Relaxed structures: Ti6PdSb

In Ti6PdSb, one Pd atom in 4 was replaced by Co or Ni. All runs used one cell of 32 atoms, in which the atoms and the lattice relaxed.

Ti6PdSb (Pm-3), relaxed in r2SCAN+SOC:
{"group": "Pm-3", "cell": {"a": 5.12}, "sites": [["Pd", "1a", 0, 0, 0], ["Sb", "1b", 0.5, 0.5, 0.5], ["Ti", "6g", 0, 0.2412, 0.5]]}

Co substituting for Pd in Ti6PdSb (Pm-3), 1 in 4, relaxed in r2SCAN:
{"group": "Im-3", "cell": {"a": 10.209}, "sites": [["Co", "2a", 0, 0, 0], ["Pd", "6b", 0, 0, 0.5], ["Sb", "8c", 0.25, 0.25, 0.25], ["Ti", "24g", 0, 0.12, 0.2439], ["Ti", "24g", 0, 0.3803, 0.25]]}

Co substituting for Pd in Ti6PdSb (Pm-3), 1 in 4, relaxed in PBEsol:
{"group": "Im-3", "cell": {"a": 10.11}, "sites": [["Co", "2a", 0, 0, 0], ["Pd", "6b", 0, 0, 0.5], ["Sb", "8c", 0.25, 0.25, 0.25], ["Ti", "24g", 0, 0.1197, 0.2443], ["Ti", "24g", 0, 0.3801, 0.2501]]}

Co substituting for Pd in Ti6PdSb (Pm-3), 1 in 4, relaxed in r2SCAN+SOC:
{"group": "Im-3", "cell": {"a": 10.209}, "sites": [["Co", "2a", 0, 0, 0], ["Pd", "6b", 0, 0, 0.5], ["Sb", "8c", 0.25, 0.25, 0.25], ["Ti", "24g", 0, 0.1199, 0.244], ["Ti", "24g", 0, 0.3803, 0.25]]}

Ni substituting for Pd in Ti6PdSb (Pm-3), 1 in 4, relaxed in r2SCAN:
{"group": "Im-3", "cell": {"a": 10.213}, "sites": [["Ni", "2a", 0, 0, 0], ["Pd", "6b", 0, 0, 0.5], ["Sb", "8c", 0.25, 0.25, 0.25], ["Ti", "24g", 0, 0.1197, 0.2465], ["Ti", "24g", 0, 0.3793, 0.2499]]}

Ni substituting for Pd in Ti6PdSb (Pm-3), 1 in 4, relaxed in PBEsol:
{"group": "Im-3", "cell": {"a": 10.115}, "sites": [["Ni", "2a", 0, 0, 0], ["Pd", "6b", 0, 0, 0.5], ["Sb", "8c", 0.25, 0.25, 0.25], ["Ti", "24g", 0, 0.1195, 0.2466], ["Ti", "24g", 0, 0.3794, 0.25]]}

Ni substituting for Pd in Ti6PdSb (Pm-3), 1 in 4, relaxed in r2SCAN+SOC:
{"group": "Im-3", "cell": {"a": 10.213}, "sites": [["Ni", "2a", 0, 0, 0], ["Pd", "6b", 0, 0, 0.5], ["Sb", "8c", 0.25, 0.25, 0.25], ["Ti", "24g", 0, 0.1197, 0.2465], ["Ti", "24g", 0, 0.3794, 0.2499]]}
